Relaxed structures: AgHg2BSe4

In AgHg2BSe4, every Se atom was replaced by S or Te. Each began in the structure of AgHg2BSe4, and the atoms and the lattice relaxed within its symmetry.

AgHg2BSe4 (I-4), relaxed in AM05 (VASP):
{"group": "I-4", "cell": {"a": 5.783, "c": 11.372}, "sites": [["Ag", "2a", 0, 0, 0], ["B", "2c", 0, 0.5, 0.25], ["Hg", "2b", 0, 0, 0.5], ["Hg", "2d", 0, 0.5, 0.75], ["Se", "8g", 0.1978, 0.2904, 0.1412]]}

AgHg2BS4 (I-4), relaxed in PBEsol (our DFT code):
{"group": "I-4", "cell": {"a": 5.471, "c": 10.812}, "sites": [["Ag", "2a", 0, 0, 0], ["B", "2c", 0, 0.5, 0.25], ["Hg", "2b", 0, 0, 0.5], ["Hg", "2d", 0, 0.5, 0.75], ["S", "8g", 0.1957, 0.2944, 0.1436]]}

AgHg2BS4 (I-4), relaxed in HSE06 (our DFT code):
{"group": "I-4", "cell": {"a": 5.5, "c": 11.007}, "sites": [["Ag", "2a", 0, 0, 0], ["B", "2c", 0, 0.5, 0.25], ["Hg", "2b", 0, 0, 0.5], ["Hg", "2d", 0, 0.5, 0.75], ["S", "8g", 0.1986, 0.2979, 0.1453]]}

AgHg2BTe4 (I-4), relaxed in PBEsol (our DFT code):
{"group": "I-4", "cell": {"a": 6.174, "c": 12.052}, "sites": [["Ag", "2a", 0, 0, 0], ["B", "2c", 0, 0.5, 0.25], ["Hg", "2b", 0, 0, 0.5], ["Hg", "2d", 0, 0.5, 0.75], ["Te", "8g", 0.2035, 0.2838, 0.1372]]}

AgHg2BTe4 (I-4), relaxed in AM05 (VASP):
{"group": "I-4", "cell": {"a": 6.195, "c": 12.112}, "sites": [["Ag", "2a", 0, 0, 0], ["B", "2c", 0, 0.5, 0.25], ["Hg", "2b", 0, 0, 0.5], ["Hg", "2d", 0, 0.5, 0.75], ["Te", "8g", 0.2031, 0.284, 0.1372]]}

AgHg2BTe4 (I-4), relaxed in HSE06 (our DFT code):
{"group": "I-4", "cell": {"a": 6.207, "c": 12.254}, "sites": [["Ag", "2a", 0, 0, 0], ["B", "2c", 0, 0.5, 0.25], ["Hg", "2b", 0, 0, 0.5], ["Hg", "2d", 0, 0.5, 0.75], ["Te", "8g", 0.2049, 0.2865, 0.1386]]}

AgHg2BS4 (I-4), held on the lattice of AgHg2BSe4, relaxed in r2SCAN (our DFT code):
{"group": "I-4", "cell": {"a": 5.808, "c": 11.449}, "sites": [["Ag", "2a", 0, 0, 0], ["B", "2c", 0, 0.5, 0.25], ["Hg", "2b", 0, 0, 0.5], ["Hg", "2d", 0, 0.5, 0.75], ["S", "8g", 0.1944, 0.3027, 0.1465]]}

AgHg2BS4 (I-4), held on the lattice of AgHg2BSe4, relaxed in PBEsol (our DFT code):
{"group": "I-4", "cell": {"a": 5.761, "c": 11.32}, "sites": [["Ag", "2a", 0, 0, 0], ["B", "2c", 0, 0.5, 0.25], ["Hg", "2b", 0, 0, 0.5], ["Hg", "2d", 0, 0.5, 0.75], ["S", "8g", 0.1931, 0.2999, 0.1453]]}

AgHg2BS4 (I-4), held on the lattice of AgHg2BSe4, relaxed in HSE06 (our DFT code):
{"group": "I-4", "cell": {"a": 5.785, "c": 11.515}, "sites": [["Ag", "2a", 0, 0, 0], ["B", "2c", 0, 0.5, 0.25], ["Hg", "2b", 0, 0, 0.5], ["Hg", "2d", 0, 0.5, 0.75], ["S", "8g", 0.1955, 0.698, 0.3525]]}
